Computed properties of TiCr3N4 (Pm-3m)

This crystal was built from TiN (Fm-3m) by replacing 75% of the Ti by Zr in an ordered pattern, then replacing Zr by Hf, then replacing Hf by Cr.

How was it computed?
We optimised the atoms and lattice with plane-wave PBE in GPAW, keeping the symmetry. We then ran SCAN (VASP) on the result. For comparison we relaxed it with the machine-learned potential PET-OMat-S.

Computing times, on virtual CPUs of a shared server
Method | k-points | One run
PBE (GPAW) | 9×9×9 | 2 min on 6 CPUs
SCAN (VASP) | 9×9×9 | not given
PET-OMat-S | n/a | under 1 s on 1 CPU
One run is the wall time to compute the 8-atom cell from scratch, at fixed geometry with those k-points, plus any analysis of its bands, orbitals and charges, which differs between methods.

A machine-learned potential finds that this structure, once disturbed, distorts and gains at least 5 meV per atom. The spins were started parallel, and another order may lie lower.

Where are the atoms?
data_TiCr3N4
_symmetry_space_group_name_H-M 'Pm-3m'
_symmetry_Int_Tables_number 221
_cell_length_a 4.183
_cell_length_b 4.183
_cell_length_c 4.183
_cell_angle_alpha 90
_cell_angle_beta 90
_cell_angle_gamma 90
loop_
_atom_site_label
_atom_site_fract_x
_atom_site_fract_y
_atom_site_fract_z
N1 0 0.5 0.5
N2 0 0 0
Cr1 0 0 0.5
Ti1 0.5 0.5 0.5

What is known of its stability?
At 0 K, PET-OMat-S finds no imaginary vibration in a supercell of 64 atoms.

What does the calculation predict?
Formation energy (eV/atom): PBE gives −0.710, PET-OMat-S gives −0.776
Spin moment per atom (μB): PBE gives 0.99, SCAN gives 1.02
Volume per atom (Å³): PBE gives 9.15, PET-OMat-S gives 8.99
Bulk modulus (GPa): PET-OMat-S gives 253

It has no band gap in PBE, and the states at the Fermi level are mainly Cr d. In Quantum ESPRESSO, PBE gives a formation energy of −0.782 eV/atom.